Crystal record: LiGd4Sn15 (R-3m)

The starting structure is that of Tb4ZrAl15 (R-3m), with Tb replaced by Gd, Zr replaced by Li, and Al replaced by Sn.

Method
VASP relaxed the atoms and the lattice in PBE+U, with PBE PAW potentials (Li_sv, Sn_d, Gd), a 520 eV cutoff, Gaussian smearing of 0.1 eV, U = 6 eV on Gd f and 5×5×5 k-points along the computed cell's own vectors. The spins are collinear and spin–orbit coupling is left out, so no moment has an orbital part. An atom's moment is the part within a sphere round it, so the atoms' moments needn't add up to the cell's. In a test, a search of spin orders like the one below ended with antiparallel spins for three in four known antiferromagnets, and with parallel ones for seven in eight ferromagnets.

Computing times, on virtual CPUs of a shared server
Method | k-points | Work | Runs | Total CPU time
PBE+U (VASP) | 5×5×5 | 1 cell of 20 atoms, relaxed | 11 | 47 h
A total includes any relaxation, mostly from another method's geometry, and further runs for band edges, spin states, other properties or references, whose cells and meshes can differ.

The PBE+U formation energy is against the pure elements, each relaxed by the same method, and has no fitted corrections. In a test on known compounds, such values lay typically 0.05 eV per atom from measured enthalpies, and over 0.18 in one case of ten. It doesn't show whether the crystal is stable against other compounds.

Results
Property | Method and value
Net spin moment of the 20-atom cell | PBE+U gives 0.00 μB
Formation energy | PBE+U gives −0.359 eV/atom
Volume | PBE+U gives 26.51 Å³ per atom

In PBE+U the state given has antiparallel spins that cancel, and no gap or one of under 0.1 eV. Its spins started with sizes of 7 μB on Gd. The crystal was first relaxed from a start with parallel spins, and two other patterns of signs were then tried at that geometry. The lower lay 7 meV per atom of Gd below the first state, so it was relaxed in its turn and is the one given. The first had parallel spins, with a net moment of 28.62 μB for this cell. So small a difference leaves the true order open. The relaxation kept the symmetry of the atoms and their starting spins. Any distortions of under 0.02 Å were then averaged out.

Structure
The crystal is trigonal (R-3m). Its 20-atom cell in extended XYZ format, in Å:
20
Lattice="-6.6617 0 0 3.3309 -5.7692 0 3.3309 1.9231 13.7948" pbc="T T T"
Li 0 0 0
Sn 1.665 -2.885 0
Sn -3.331 0 0
Sn -1.665 -2.885 0
Sn -1.665 -2.885 5.476
Sn 1.665 -2.885 5.476
Sn -3.331 0 5.476
Sn 1.665 -0.961 8.318
Sn -1.665 -0.961 8.318
Sn 3.331 -3.846 8.318
Sn 1.667 -4.809 2.73
Sn -1.667 -4.809 2.73
Sn 0 -1.921 2.73
Sn -1.667 0.963 11.065
Sn 1.667 0.963 11.065
Sn 0 -1.925 11.065
Gd 0 0 5.639
Gd 0 -3.846 8.156
Gd -3.331 -1.923 2.757
Gd 3.331 -1.923 11.037

Spin moments in μB, in the same order of atoms:
PBE+U: 0.00 0.00 0.00 0.00 0.00 0.00 0.00 0.00 0.00 0.00 0.00 0.00 0.00 0.00 0.00 0.00 6.94 −6.94 −6.94 6.94